Computed properties of K2YSbTe4 (P2/m)

The starting structure is a calculated one from the Alexandria database (agm004816974).

Structure relaxed by r2SCAN in our DFT code. Also run on that structure: G0W0@r2SCAN (VASP). Relaxed separately: PBEsol (our DFT code).

Computing times, on virtual CPUs of a shared AMD EPYC server
Method | k-points | One run
r2SCAN (our DFT code) | 3×5×3 | 50 s on 1 CPU
PBEsol (our DFT code) | 3×5×3 | 34 s on 1 CPU
rSCAN (GPAW) | 3×5×3 | not given
HLE17 (VASP) | 3×5×3 | not given
HSE06 (VASP) | 2×3×2 | not given
revPBE0 (our DFT code) | 2×3×2 | 68 s on 1 CPU
G0W0@r2SCAN (VASP) | 2×4×2 | not given
evGW0@r2SCAN (VASP) | 2×4×2 | not given
One run is the wall time to compute the 8-atom cell from scratch, at fixed geometry with those k-points, plus any analysis of its bands, orbitals and charges, which differs between methods.

The G0W0@r2SCAN gap is rough, as its basis and k-mesh aren't fully converged. Spin-orbit coupling is left out of the properties listed below, though the crystal holds Sb and Te.

data_K2YSbTe4
_symmetry_space_group_name_H-M 'P2/m'
_symmetry_Int_Tables_number 10
_cell_length_a 7.826
_cell_length_b 4.49
_cell_length_c 8.562
_cell_angle_alpha 90
_cell_angle_beta 107.52
_cell_angle_gamma 90
loop_
_atom_site_label
_atom_site_fract_x
_atom_site_fract_y
_atom_site_fract_z
K1 0 0 0
K2 0.5 0.5 0
Y1 0 0.5 0.5
Sb1 0.5 0 0.5
Te1 0.237 0 0.708
Te2 0.2637 0.5 0.2924

K has 6 Te at 3.53 Å; Y has 6 Te at 3.10 to 3.11 Å; Sb has 6 Te at 3.10 to 3.11 Å.

At 0 K, r2SCAN finds no imaginary vibration at the zone centre.

Property | r2SCAN | G0W0@r2SCAN | PBEsol
Band gap (eV) | 1.48 | 1.93 | 1.25
Formation energy (eV/atom) | −1.145 | n/a | −0.951
Volume per atom (Å³) | 35.87 | n/a | 34.56
Mean static permittivity | 30.7 | n/a | 22.5
Bulk modulus (GPa) | n/a | n/a | 29
Harmonic-mean electron mass (m_e) | n/a | n/a | 0.204

In r2SCAN the gap is indirect; the valence edge is mainly Te p. The self-consistent evGW0@r2SCAN in the program VASP gives a band gap of 1.97 eV.